Tetragonal Ca2RuSnO6 from first principles

Ca2RuSnO6 was derived from Sr2RuSnO6 (I4/m; itself made from SrRuO3 by substitution) by replacing Sr by Ca.

VASP relaxed the cell in PBE, with PBE PAW potentials (O, Ca_sv, Ru_pv, Sn_d), a 520 eV cutoff, Gaussian smearing of 0.1 eV. A copy was also relaxed with the machine-learned potential MACE-MPA-0.

Computing times, on virtual CPUs of a shared server
Method | k-points | One run
PBE (VASP) | 8×8×8 | 3.5 min on 4 CPUs
MACE-MPA-0 | n/a | under 1 s on 1 CPU
One run is the wall time to compute the 10-atom cell from scratch, at fixed geometry with those k-points, plus any analysis of its bands, orbitals and charges, which differs between methods.

A machine-learned potential finds that this structure, once disturbed, distorts and gains at least 60 meV per atom. The density of states is a broadened average over interpolated bands, and can be 20% or more from the value at the Fermi level itself. PBE often misses the gap of magnetic compounds like this one. Bulk Ca2RuSnO6 was computed with parallel spins. At its relaxed geometry under PBE, one antiparallel start ends about 20 meV per magnetic atom lower, so the moment, gap and stability given are not the ground state's.

The crystal is tetragonal, I4/m (No. 87), with a = 5.565 Å, c = 8.060 Å. Its sites are O 8h (0.321, 0.173, 0), 4e (0, 0, 0.243); Ca 4d (0, 1/2, 1/4); Ru 2a (0, 0, 0); Sn 2b (0, 0, 1/2).

Formation energy (eV/atom): PBE gives −1.945, MACE-MPA-0 gives −2.092
Spin moment per atom (μB): PBE gives 0.20
Volume per atom (Å³): PBE gives 12.48, MACE-MPA-0 gives 12.53
Density of states at E_F (states/eV per atom): PBE gives 0.41

It has no band gap in PBE, and the states at the Fermi level are mainly Ru d and O p.

At 0 K, MACE-MPA-0 finds it unstable, with imaginary vibration at the zone centre (down to 156i cm⁻¹).